Monoclinic AuAg2In4 from first principles

This crystal was modelled from AuAg2Sn4 (C2/m) by replacing Sn by In.

We optimised the atoms and lattice with plane-wave PBEsol in our DFT code, keeping the symmetry. For comparison we relaxed it with the hybrid HSE06 (our DFT code), the machine-learned potential PET-OMAD-S and r2SCAN (our DFT code).

Computing times, on virtual CPUs of a shared AMD EPYC server
Method | k-points | One run
PBEsol (our DFT code) | 9×9×6 | 95 s on 1 CPU
mBEEF (VASP) | 9×9×6 | not given
r2SCAN (our DFT code) | 9×9×6 | 81 s on 1 CPU
HSE12s (our DFT code) | 7×7×5 | 2.4 min on 6 CPUs
HSE06 (our DFT code) | 7×7×5 | 2.2 min on 6 CPUs
PET-OMAD-S | n/a | under 1 s on 1 CPU
One run is the wall time to compute the 7-atom cell from scratch, at fixed geometry with those k-points, plus any analysis of its bands, orbitals and charges, which differs between methods.

PBEsol: This metal's shear constants change too much with the k-mesh or smearing to give. HSE06 tends to make a metal's bands too wide and its moments too large, so a GGA is often nearer to measurement. The density of states is a broadened average over interpolated bands, and can be 20% or more from the value at the Fermi level itself. The k-mesh alone can make changes of about 3% in the density of states, so its trend here is hardly resolved.

Property | PBEsol | HSE06 | PET-OMAD-S | r2SCAN
Formation energy (eV/atom) | −0.104 | −0.110 | −0.105 | −0.123
Volume per atom (Å³) | 21.81 | 22.74 | 21.82 | 22.42
Bulk modulus (GPa) | 73 | n/a | 69 | 66
Density of states at E_F (states/eV per atom) | 0.39 | 0.34 | n/a | 0.39
Highest phonon at Γ (cm⁻¹) | 165 | n/a | 161 | 159

It has no band gap in PBEsol. It has none in HSE12s or HSE06 either.

At 0 K, PBEsol finds no imaginary vibration at the zone centre.

Monoclinic, C2/m (No. 12), with a = 13.040 Å, b = 4.375 Å, c = 5.644 Å, β = 108.5°
Ag 4i (0.2165, 0, 0.333)
In 4i (0.1693, 0, 0.803), 4i (0.5605, 0, 0.323)
Au 2a (0, 0, 0)